Tetragonal KLaTa2O6 from first principles

KLaTa2O6 was built from KLaRu2O6 (I-42m; itself made from SrRuO3 by substitution) by replacing Ru by Ta.

How was it computed?
PBEsol: plane-wave DFT (Quantum ESPRESSO), gave the structure
MACE-MPA-0: machine-learned potential, relaxed for itself

Computing times, on virtual CPUs of a shared Intel Xeon server
Method | k-points | One run
PBEsol (Quantum ESPRESSO) | 9×9×9 | 2.2 min on 8 CPUs
MS2 (VASP) | 9×9×9 | not given
HSEsol (VASP) | 5×5×5 | not given
MACE-MPA-0 | n/a | under 1 s on 1 CPU
One run is the wall time to compute the 10-atom cell from scratch, at fixed geometry with those k-points, plus any analysis of its bands, orbitals and charges, which differs between methods.

The density of states is a broadened average over interpolated bands, and can be 20% or more from the value at the Fermi level itself.

What does the calculation predict?
Property | PBEsol | MACE-MPA-0
Formation energy (eV/atom) | −2.861 | −2.912
Volume per atom (Å³) | 12.86 | 13.15
Density of states at E_F (states/eV per atom) | 0.28 | n/a

It has no band gap in PBEsol, and the states at the Fermi level are mainly Ta d.

What is known of its stability?
At 0 K, MACE-MPA-0 finds it unstable, with imaginary vibration at the zone centre (down to 40i cm⁻¹). Local-orbital PBEsol in the program SIESTA relaxes the crystal into a higher symmetry, or very nearly so.

Where are the atoms?
The crystal is tetragonal (I-42m). Its primitive cell in fractional coordinates:
a, b, c = 5.668, 5.668, 5.668 Å; α, β, γ = 120.09°, 120.09°, 89.85°
O 0.0137 0.0137 0.5336
O 0.5199 0.9863 0
O 0.9863 0.5199 0
O 0.4801 0.4801 0.4664
O 0 0.5 0.5
O 0.5 0 0.5
K 0.5 0.5 0
Ta 0.75 0.25 0.5
Ta 0.25 0.75 0.5
La 0 0 0